Relaxed structures: CaFCl

One point defect at a time was put into CaFCl: F vacancy; Cl vacancy. The perfect cell has 48 atoms. Its lattice was held, and the atoms relaxed.

CaFCl (P4/nmm), relaxed in HSE06:
{"group": "P4/nmm", "origin": 2, "cell": {"a": 3.883, "c": 6.921}, "sites": [["Ca", "2c", 0.25, 0.25, 0.8078], ["Cl", "2c", 0.25, 0.25, 0.3534], ["F", "2a", 0.25, 0.75, 0]]}

A neutral F vacancy in CaFCl (P4/nmm), 48-atom cell, spin-polarized, relaxed in HSE06:
{"group": "I-42m", "cell": {"a": 10.983, "c": 13.841}, "sites": [["Ca", "8i", 0.1249, 0.1249, 0.4039], ["Ca", "8i", 0.126, 0.126, 0.9028], ["Ca", "16j", 0.1249, 0.3746, 0.0959], ["Cl", "8i", 0.1237, 0.1237, 0.1749], ["Cl", "8i", 0.1251, 0.1251, 0.6768], ["Cl", "16j", 0.1243, 0.3743, 0.323], ["F", "2b", 0, 0, 0.5], ["F", "4c", 0, 0.5, 0], ["F", "8f", 0, 0.2491, 0], ["F", "8g", 0, 0.25, 0.5], ["F", "8i", 0.2496, 0.2496, 0.5]]}

A neutral F vacancy in CaFCl (P4/nmm), 48-atom cell, spin-polarized, relaxed in PBEsol:
{"group": "I-42m", "cell": {"a": 10.878, "c": 13.521}, "sites": [["Ca", "8i", 0.1249, 0.1249, 0.4023], ["Ca", "8i", 0.1263, 0.1263, 0.9008], ["Ca", "16j", 0.1249, 0.3745, 0.0975], ["Cl", "8i", 0.1233, 0.1233, 0.1762], ["Cl", "8i", 0.1251, 0.1251, 0.6783], ["Cl", "16j", 0.1242, 0.3742, 0.3214], ["F", "2b", 0, 0, 0.5], ["F", "4c", 0, 0.5, 0], ["F", "8f", 0, 0.2486, 0], ["F", "8g", 0, 0.2501, 0.5], ["F", "8i", 0.2496, 0.2496, 0.5001]]}

A neutral F vacancy in CaFCl (P4/nmm), 48-atom cell, spin-polarized, relaxed in r2SCAN:
{"group": "I-42m", "cell": {"a": 10.937, "c": 13.747}, "sites": [["Ca", "8i", 0.1249, 0.1249, 0.4034], ["Ca", "8i", 0.1261, 0.1261, 0.9023], ["Ca", "16j", 0.1249, 0.3747, 0.0965], ["Cl", "8i", 0.1237, 0.1237, 0.1748], ["Cl", "8i", 0.1251, 0.1251, 0.6768], ["Cl", "16j", 0.1242, 0.3743, 0.3231], ["F", "2b", 0, 0, 0.5], ["F", "4c", 0, 0.5, 0], ["F", "8f", 0, 0.2491, 0], ["F", "8g", 0, 0.25, 0.5], ["F", "8i", 0.2496, 0.2496, 0.5001]]}

A neutral Cl vacancy in CaFCl (P4/nmm), 48-atom cell, spin-polarized, relaxed in HSE06:
{"group": "I4mm", "cell": {"a": 10.983, "c": 13.841}, "sites": [["Ca", "2a", 0, 0, 0.2818], ["Ca", "2a", 0, 0, 0.7785], ["Ca", "4b", 0, 0.5, 0.2787], ["Ca", "8c", 0.25, 0.25, 0.7789], ["Ca", "8d", 0, 0.2495, 0.9709], ["Ca", "8d", 0, 0.2501, 0.4722], ["Cl", "2a", 0, 0, 0.0513], ["Cl", "4b", 0, 0.5, 0.0523], ["Cl", "8c", 0.2487, 0.2487, 0.0516], ["Cl", "8d", 0, 0.2453, 0.6952], ["Cl", "8d", 0, 0.2495, 0.1993], ["F", "8c", 0.1249, 0.1249, 0.3772], ["F", "8c", 0.125, 0.125, 0.8744], ["F", "16e", 0.1244, 0.3746, 0.8743]]}

A neutral Cl vacancy in CaFCl (P4/nmm), 48-atom cell, spin-polarized, relaxed in PBEsol:
{"group": "I4mm", "cell": {"a": 10.878, "c": 13.521}, "sites": [["Ca", "2a", 0, 0, 0.28], ["Ca", "2a", 0, 0, 0.7762], ["Ca", "4b", 0, 0.5, 0.2769], ["Ca", "8c", 0.25, 0.25, 0.2774], ["Ca", "8d", 0, 0.2493, 0.9724], ["Ca", "8d", 0, 0.2506, 0.4737], ["Cl", "2a", 0, 0, 0.0532], ["Cl", "4b", 0, 0.5, 0.0541], ["Cl", "8c", 0.2486, 0.2486, 0.0532], ["Cl", "8d", 0, 0.2454, 0.6938], ["Cl", "8d", 0, 0.2494, 0.1977], ["F", "8c", 0.1247, 0.1247, 0.3776], ["F", "8c", 0.125, 0.125, 0.8744], ["F", "16e", 0.1244, 0.3746, 0.8743]]}

A neutral Cl vacancy in CaFCl (P4/nmm), 48-atom cell, spin-polarized, relaxed in r2SCAN:
{"group": "I4mm", "cell": {"a": 10.937, "c": 13.747}, "sites": [["Ca", "2a", 0, 0, 0.2809], ["Ca", "2a", 0, 0, 0.7784], ["Ca", "4b", 0, 0.5, 0.2781], ["Ca", "8c", 0.25, 0.25, 0.2784], ["Ca", "8d", 0, 0.2496, 0.9714], ["Ca", "8d", 0, 0.2498, 0.4728], ["Cl", "2a", 0, 0, 0.0514], ["Cl", "4b", 0, 0.5, 0.0523], ["Cl", "8c", 0.2489, 0.2489, 0.0516], ["Cl", "8d", 0, 0.2453, 0.6954], ["Cl", "8d", 0, 0.2495, 0.1991], ["F", "8c", 0.1248, 0.1248, 0.3771], ["F", "8c", 0.1251, 0.1251, 0.8746], ["F", "16e", 0.1245, 0.3746, 0.8743]]}
